Crystal record: Ti8Hg (I4/mmm)

This crystal was built from Ta8Au (I4/mmm) by replacing Au by Hg, then replacing Ta by Ti.

How was it computed?
We optimised the atoms and lattice with plane-wave r2SCAN in our DFT code, keeping the symmetry. For comparison we relaxed it with the hybrid HSE06 (our DFT code), PBEsol (our DFT code) and the machine-learned potential PET-MAD-S 1.6.

Computing times, on virtual CPUs of a shared AMD EPYC server
Method | k-points | One run
r2SCAN (our DFT code) | 9×9×9 | 90 s on 1 CPU
PBEsol (our DFT code) | 9×9×9 | 65 s on 1 CPU
mTASK (VASP) | 9×9×9 | not given
r2SCAN+SOC (our DFT code) | 9×9×9 | 1.9 min on 2 CPUs
HSE06 (our DFT code) | 9×9×9 | 52 s on 16 CPUs
HSE12s (our DFT code) | 9×9×9 | 52 s on 16 CPUs
PET-MAD-S 1.6 | n/a | under 1 s on 1 CPU
One run is the wall time to compute the 9-atom cell from scratch, at fixed geometry with those k-points, plus any analysis of its bands, orbitals and charges, which differs between methods.

The cell's proportions changed by 26% as it relaxed. HSE06 tends to make a metal's bands too wide and its moments too large, so a GGA is often nearer to measurement. The density of states is a broadened average over interpolated bands, and can be 20% or more from the value at the Fermi level itself.

Where are the atoms?
{"space_group": "I4/mmm (No. 139)", "abc_angstrom": [8.849, 8.849, 4.025], "angles": [90, 90, 90], "sites": [["Ti", "8h", 0.3285, 0.3285, 0], ["Ti", "8i", 0, 0.339, 0], ["Hg", "2a", 0, 0, 0]]}

What is known of its stability?
At 0 K, r2SCAN finds no imaginary vibration at the zone centre.

What does the calculation predict?
Property | r2SCAN | HSE06 | PBEsol | PET-MAD-S 1.6
Formation energy (eV/atom) | −0.020 | −0.017 | −0.043 | −0.047
Volume per atom (Å³) | 17.51 | 17.50 | 16.92 | 17.49
Bulk modulus (GPa) | n/a | n/a | 118 | 103
Density of states at E_F (states/eV per atom) | 1.22 | 0.61 | 1.38 | n/a
Shear modulus (GPa) | n/a | n/a | 39 | 46
Debye temperature from elasticity (K) | n/a | n/a | 325 | 352
Highest phonon at Γ (cm⁻¹) | 268 | n/a | 268 | 232

It has no band gap in r2SCAN, and the states at the Fermi level are mainly Ti d. It has none in HSE06 or HSE12s either.